Relaxed structures: In3AlO6

A uniaxial stress strained In3AlO6 along [11-20]. Positive strain is tensile. The atoms and the rest of the lattice relaxed, so that the only stress is the imposed one.

In3AlO6 (P-6m2), relaxed in PBEsol (Quantum ESPRESSO):
{"group": "P-6m2", "cell": {"a": 3.41, "c": 12.078}, "sites": [["Al", "1a", 0, 0, 0], ["In", "1d", "1/3", "2/3", 0.5], ["In", "2i", "2/3", "1/3", 0.2352], ["O", "1e", "2/3", "1/3", 0], ["O", "1f", "2/3", "1/3", 0.5], ["O", "2g", 0, 0, 0.1527], ["O", "2h", "1/3", "2/3", 0.3196]]}

In3AlO6 (P-6m2), relaxed in r2SCAN (VASP):
{"group": "P-6m2", "cell": {"a": 3.42, "c": 12.103}, "sites": [["Al", "1a", 0, 0, 0], ["In", "1d", "1/3", "2/3", 0.5], ["In", "2i", "2/3", "1/3", 0.2342], ["O", "1e", "2/3", "1/3", 0], ["O", "1f", "2/3", "1/3", 0.5], ["O", "2g", 0, 0, 0.1514], ["O", "2h", "1/3", "2/3", 0.3192]]}

In3AlO6 (P-6m2), -0.8% uniaxial strain along [11-20], relaxed in HSE06 (VASP):
{"group": "Amm2", "cell": {"a": 12.108, "b": 3.385, "c": 5.935}, "sites": [["Al", "2a", 0, 0, 0.9979], ["In", "2b", 0.5, 0, 0.6678], ["In", "4c", 0.2342, 0, 0.3332], ["O", "2a", 0, 0, 0.3311], ["O", "2b", 0.5, 0, 0.3367], ["O", "4c", 0.1516, 0, 0.0002], ["O", "4c", 0.3192, 0, 0.6666]]}

In3AlO6 (P-6m2), -0.8% uniaxial strain along [11-20], relaxed in PBEsol (Quantum ESPRESSO):
{"group": "Amm2", "cell": {"a": 12.098, "b": 3.383, "c": 5.932}, "sites": [["Al", "2a", 0, 0, 0.9979], ["In", "2b", 0.5, 0, 0.6679], ["In", "4c", 0.2353, 0, 0.3332], ["O", "2a", 0, 0, 0.3309], ["O", "2b", 0.5, 0, 0.3368], ["O", "4c", 0.1526, 0, 0.0003], ["O", "4c", 0.3198, 0, 0.6665]]}

In3AlO6 (P-6m2), -0.8% uniaxial strain along [11-20], relaxed in r2SCAN (VASP):
{"group": "Amm2", "cell": {"a": 12.123, "b": 3.393, "c": 5.949}, "sites": [["Al", "2a", 0, 0, 0.9979], ["In", "2b", 0.5, 0, 0.6675], ["In", "4c", 0.2343, 0, 0.3333], ["O", "2a", 0, 0, 0.3311], ["O", "2b", 0.5, 0, 0.3364], ["O", "4c", 0.1513, 0, 0.0004], ["O", "4c", 0.3194, 0, 0.6666]]}

In3AlO6 (P-6m2), +0.8% uniaxial strain along [11-20], relaxed in HSE06 (VASP):
{"group": "Amm2", "cell": {"a": 12.067, "b": 3.44, "c": 5.885}, "sites": [["Al", "2a", 0, 0, 0.9978], ["In", "2b", 0.5, 0, 0.3345], ["In", "4c", 0.2341, 0, 0.6665], ["O", "2a", 0, 0, 0.6643], ["O", "2b", 0.5, 0, 0.6701], ["O", "4c", 0.1518, 0, 0.0002], ["O", "4c", 0.3189, 0, 0.3333]]}

In3AlO6 (P-6m2), +0.8% uniaxial strain along [11-20], relaxed in PBEsol (Quantum ESPRESSO):
{"group": "Amm2", "cell": {"a": 12.057, "b": 3.438, "c": 5.881}, "sites": [["Al", "2a", 0, 0, 0.9979], ["In", "2b", 0.5, 0, 0.3347], ["In", "4c", 0.2352, 0, 0.6665], ["O", "2a", 0, 0, 0.6642], ["O", "2b", 0.5, 0, 0.6702], ["O", "4c", 0.1528, 0, 0.0002], ["O", "4c", 0.3195, 0, 0.3331]]}

In3AlO6 (P-6m2), +0.8% uniaxial strain along [11-20], relaxed in r2SCAN (VASP):
{"group": "Amm2", "cell": {"a": 12.083, "b": 3.447, "c": 5.898}, "sites": [["Al", "2a", 0, 0, 0.998], ["In", "2b", 0.5, 0, 0.3341], ["In", "4c", 0.2342, 0, 0.6666], ["O", "2a", 0, 0, 0.6645], ["O", "2b", 0.5, 0, 0.6697], ["O", "4c", 0.1515, 0, 0.0004], ["O", "4c", 0.319, 0, 0.3332]]}

In3AlO6 (P-6m2), +1.6% uniaxial strain along [11-20], relaxed in HSE06 (VASP):
{"group": "Amm2", "cell": {"a": 12.046, "b": 3.467, "c": 5.86}, "sites": [["Al", "2a", 0, 0, 0.9956], ["In", "2b", 0.5, 0, 0.3358], ["In", "4c", 0.234, 0, 0.6663], ["O", "2a", 0, 0, 0.662], ["O", "2b", 0.5, 0, 0.6736], ["O", "4c", 0.1519, 0, 0.0003], ["O", "4c", 0.3187, 0, 0.3332]]}

In3AlO6 (P-6m2), +1.6% uniaxial strain along [11-20], relaxed in PBEsol (Quantum ESPRESSO):
{"group": "Amm2", "cell": {"a": 12.037, "b": 3.465, "c": 5.856}, "sites": [["Al", "2a", 0, 0, 0.9957], ["In", "2b", 0.5, 0, 0.336], ["In", "4c", 0.2351, 0, 0.6663], ["O", "2a", 0, 0, 0.6616], ["O", "2b", 0.5, 0, 0.6739], ["O", "4c", 0.1529, 0, 0.0004], ["O", "4c", 0.3193, 0, 0.333]]}

In3AlO6 (P-6m2), +1.6% uniaxial strain along [11-20], relaxed in r2SCAN (VASP):
{"group": "Amm2", "cell": {"a": 12.063, "b": 3.475, "c": 5.873}, "sites": [["Al", "2a", 0, 0, 0.9959], ["In", "2b", 0.5, 0, 0.3355], ["In", "4c", 0.2341, 0, 0.6663], ["O", "2a", 0, 0, 0.6621], ["O", "2b", 0.5, 0, 0.6734], ["O", "4c", 0.1516, 0, 0.0005], ["O", "4c", 0.3188, 0, 0.333]]}

In3AlO6 (P-6m2), +1.6% uniaxial strain along [11-20], other dimensions held, relaxed in HSE06 (VASP):
{"group": "Amm2", "cell": {"a": 12.088, "b": 3.467, "c": 5.91}, "sites": [["Al", "2a", 0, 0, 0.9969], ["In", "2b", 0.5, 0, 0.335], ["In", "4c", 0.2338, 0, 0.6664], ["O", "2a", 0, 0, 0.6636], ["O", "2b", 0.5, 0, 0.6712], ["O", "4c", 0.1518, 0, 0.0001], ["O", "4c", 0.3185, 0, 0.3334]]}

In3AlO6 (P-6m2), +1.6% uniaxial strain along [11-20], other dimensions held, relaxed in PBEsol (Quantum ESPRESSO):
{"group": "Amm2", "cell": {"a": 12.077, "b": 3.465, "c": 5.907}, "sites": [["Al", "2a", 0, 0, 0.997], ["In", "2b", 0.5, 0, 0.3352], ["In", "4c", 0.235, 0, 0.6664], ["O", "2a", 0, 0, 0.6634], ["O", "2b", 0.5, 0, 0.6714], ["O", "4c", 0.1528, 0, 0.0001], ["O", "4c", 0.3191, 0, 0.3333]]}

In3AlO6 (P-6m2), +1.6% uniaxial strain along [11-20], other dimensions held, relaxed in r2SCAN (VASP):
{"group": "Amm2", "cell": {"a": 12.103, "b": 3.475, "c": 5.923}, "sites": [["Al", "2a", 0, 0, 0.9972], ["In", "2b", 0.5, 0, 0.3345], ["In", "4c", 0.2339, 0, 0.6666], ["O", "2a", 0, 0, 0.6639], ["O", "2b", 0.5, 0, 0.6707], ["O", "4c", 0.1515, 0, 0.0003], ["O", "4c", 0.3186, 0, 0.3333]]}
